Crystal record: FeMn2SO7 (Cm)

The starting structure is that of Mn2VPO7 (Cm), with P replaced by S, and V replaced by Fe.

Method
VASP relaxed the atoms and the lattice in PBE+U, with PBE PAW potentials (O, S, Mn_pv, Fe_pv), a 520 eV cutoff, Gaussian smearing of 0.05 eV, U = 3.9 eV on Mn d, U = 5.3 eV on Fe d and 5×5×5 k-points along the computed cell's own vectors. r2SCAN was run once at that geometry, with no U, from the same starting spins. The spins are collinear and spin–orbit coupling is left out, so no moment has an orbital part. An atom's moment is the part within a sphere round it, so the atoms' moments needn't add up to the cell's. In a test, such moments on V to Ni lay typically 0.2 to 0.4 μB from measured ordered moments. In a test, a search of spin orders like the one below ended with antiparallel spins for three in four known antiferromagnets, and with parallel ones for seven in eight ferromagnets.

Computing times, on virtual CPUs of a shared Intel Xeon server
Method | k-points | Work | Runs | Total CPU time
PBE+U (VASP) | 5×5×5 | 1 cell of 11 atoms, relaxed | 8 | 2 h
r2SCAN (VASP) | 5×5×5 | 1 cell of 11 atoms, fixed geometry | 1 | 14 min
A total includes any relaxation, mostly from another method's geometry, and further runs for band edges, spin states, other properties or references, whose cells and meshes can differ.

A machine-learned potential finds that the relaxed structure, once disturbed, distorts and gains about 6 meV per atom or more. In a metal, r2SCAN tends to overstate moments. The PBE+U formation energy is against the pure elements, each relaxed by the same method but with no U on Mn or Fe. It includes the fitted corrections of Wang et al. (2021) that the Materials Project uses: −0.687 eV for each O, −1.668 eV for each Mn and −2.256 eV for each Fe. In a test on known compounds, such values lay typically 0.05 eV per atom from measured enthalpies, and over 0.18 in one case of ten. It doesn't show whether the crystal is stable against other compounds.

Structure
The crystal is monoclinic, Cm (No. 8), with a = 6.523 Å, b = 8.712 Å, c = 5.039 Å, β = 103.7°. These and the sites are of the conventional cell, and the computed one has 11 atoms.

Element | Site | Position | Spin moment in PBE+U (μB) | Spin moment in r2SCAN (μB)
O | 2a | 0.2095, 0, 0.6336 | 0.07 | 0.10
O | 2a | 0.0064, 0, 0.0686 | 0.07 | 0.17
O | 2a | 0.5842, 0, 0.7410 | 0.04 | 0.06
O | 4b | 0.3552, 0.3196, 0.4709 | 0.08 | 0.18
O | 4b | 0.4001, 0.1401, 0.0351 | 0.02 | 0.04
S | 2a | 0.4045, 0, 0.8691 | 0.03 | 0.03
Mn | 4b | 0.1098, 0.1879, 0.2935 | 4.40 | 4.27
Fe | 2a | 0.8808, 0, 0.6889 | 4.28 | 4.09

Results
Property | Method and value
Net spin moment of the 11-atom cell | PBE+U gives 14.00 μB, r2SCAN gives 14.00 μB
Formation energy | PBE+U gives −1.826 eV/atom
Volume | PBE+U gives 12.65 Å³ per atom

In PBE+U the state given has parallel spins, and no gap or one of under 0.1 eV. Its spins started with sizes of 5 μB on Mn and 5 μB on Fe. The crystal was first relaxed from a start with parallel spins, and two other patterns of signs were then tried at that geometry. The first state is the one given. The nearest other had antiparallel spins that cancel, and lay 7 meV per atom of Fe or Mn above it. So small a difference leaves the true order open. The relaxation kept the symmetry of the atoms and their starting spins. Any distortions of under 0.02 Å were then averaged out.